Computed properties of GeSc2Te4 (Cmme)

This crystal was built from GeBi2Te4 (I-4m2; itself made from GeSb2Te4 by substitution) by replacing Bi by Sc, then rearranging the Ge and Sc atoms into a pattern of space group Cmme.

Method
PBEsol: plane-wave DFT (VASP), gave the structure
PBE0: hybrid DFT (VASP), at the PBEsol geometry
SevenNet-0: machine-learned potential, relaxed for itself

Computing times, on virtual CPUs of a shared server
Method | k-points | One run
PBEsol (VASP) | 4×4×3 | 5 min on 2 CPUs
PBE0 (VASP) | 2×2×2 | 7.5 min on 4 CPUs
SevenNet-0 | n/a | under 1 s on 1 CPU
One run is the wall time to compute the 14-atom cell from scratch, at fixed geometry with those k-points, plus any analysis of its bands, orbitals and charges, which differs between methods.

A machine-learned potential finds that this structure, once disturbed, distorts and gains at least 7 meV per atom. Spin-orbit coupling is left out of the properties listed below, though the crystal holds Te.

Properties
Property | PBEsol | PBE0 | SevenNet-0
Band gap (eV) | 0.00 | 1.13 | n/a
Formation energy (eV/atom) | −0.806 | n/a | −0.846
Volume per atom (Å³) | 27.96 | n/a | 29.69
Bulk modulus (GPa) | n/a | n/a | 40

It has no band gap in PBEsol. mBJ in the program VASP has no result, as it failed a test of convergence.

Stability
At 0 K, SevenNet-0 finds it unstable, with imaginary vibration at the zone centre (down to 61i cm⁻¹). In PBEsol another ordering, of space group F222, lies 8 meV/atom lower.

Structure
The crystal is orthorhombic (Cmme). Its primitive cell in POSCAR format:
GeSc2Te4
1.0
2.8865 2.8865 -5.7635
2.8865 2.8865 5.7635
5.8825 -5.8825 0
Ge Sc Te
2 4 8
Direct
0 0 0
0.5 0.5 0
0.5 0.5 0.5
0 0 0.5
0 0.5 0.247
0.5 0 0.753
0.2485 0.2515 0.7476
0.7485 0.7515 0.2524
0.75 0.25 0
0.25 0.75 0.5
0.7515 0.7485 0.7476
0.2515 0.2485 0.2524
0.25 0.75 0
0.75 0.25 0.5